Relaxed structures: BaS

The amount of La in BaS was varied, by putting it in place of one Ba atom in cells of 32, 16 and 8 atoms. In each cell the atoms and the lattice relaxed.

BaS (Fm-3m), relaxed in r2SCAN+rVV10 (VASP):
{"group": "Fm-3m", "cell": {"a": 6.391}, "sites": [["Ba", "4a", 0, 0, 0], ["S", "4b", 0, 0, 0.5]]}

La substituting for Ba in BaS (Fm-3m), 6.25% La, spin-polarized, relaxed in r2SCAN (VASP):
{"group": "Im-3m", "cell": {"a": 12.76}, "sites": [["Ba", "6b", 0, 0, 0.5], ["Ba", "24h", 0, 0.2497, 0.2497], ["La", "2a", 0, 0, 0], ["S", "8c", 0.25, 0.25, 0.25], ["S", "12d", 0, 0.25, 0.5], ["S", "12e", 0, 0, 0.235]]}

La substituting for Ba in BaS (Fm-3m), 6.25% La, spin-polarized, relaxed in PBEsol (VASP):
{"group": "Im-3m", "cell": {"a": 12.577}, "sites": [["Ba", "6b", 0, 0, 0.5], ["Ba", "24h", 0, 0.2497, 0.2497], ["La", "2a", 0, 0, 0], ["S", "8c", 0.25, 0.25, 0.25], ["S", "12d", 0, 0.25, 0.5], ["S", "12e", 0, 0, 0.2351]]}

La substituting for Ba in BaS (Fm-3m), 12.5% La, relaxed in r2SCAN (VASP):
{"group": "Fm-3m", "cell": {"a": 12.673}, "sites": [["Ba", "4b", 0, 0, 0.5], ["Ba", "24d", 0, 0.25, 0.25], ["La", "4a", 0, 0, 0], ["S", "8c", 0.25, 0.25, 0.25], ["S", "24e", 0, 0, 0.238]]}

La substituting for Ba in BaS (Fm-3m), 12.5% La, relaxed in PBEsol (VASP):
{"group": "Fm-3m", "cell": {"a": 12.492}, "sites": [["Ba", "4b", 0, 0, 0.5], ["Ba", "24d", 0, 0.25, 0.25], ["La", "4a", 0, 0, 0], ["S", "8c", 0.25, 0.25, 0.25], ["S", "24e", 0, 0, 0.238]]}

La substituting for Ba in BaS (Fm-3m), 25% La, spin-polarized, relaxed in r2SCAN (VASP):
{"group": "Pm-3m", "cell": {"a": 6.264}, "sites": [["Ba", "3c", 0, 0.5, 0.5], ["La", "1a", 0, 0, 0], ["S", "1b", 0.5, 0.5, 0.5], ["S", "3d", 0, 0, 0.5]]}

La substituting for Ba in BaS (Fm-3m), 25% La, spin-polarized, relaxed in PBEsol (VASP):
{"group": "Pm-3m", "cell": {"a": 6.173}, "sites": [["Ba", "3c", 0, 0.5, 0.5], ["La", "1a", 0, 0, 0], ["S", "1b", 0.5, 0.5, 0.5], ["S", "3d", 0, 0, 0.5]]}

La substituting for Ba in BaS (Fm-3m), 25% La, spin-polarized, relaxed in r2SCAN+rVV10 (VASP):
{"group": "Pm-3m", "cell": {"a": 6.237}, "sites": [["Ba", "3c", 0, 0.5, 0.5], ["La", "1a", 0, 0, 0], ["S", "1b", 0.5, 0.5, 0.5], ["S", "3d", 0, 0, 0.5]]}
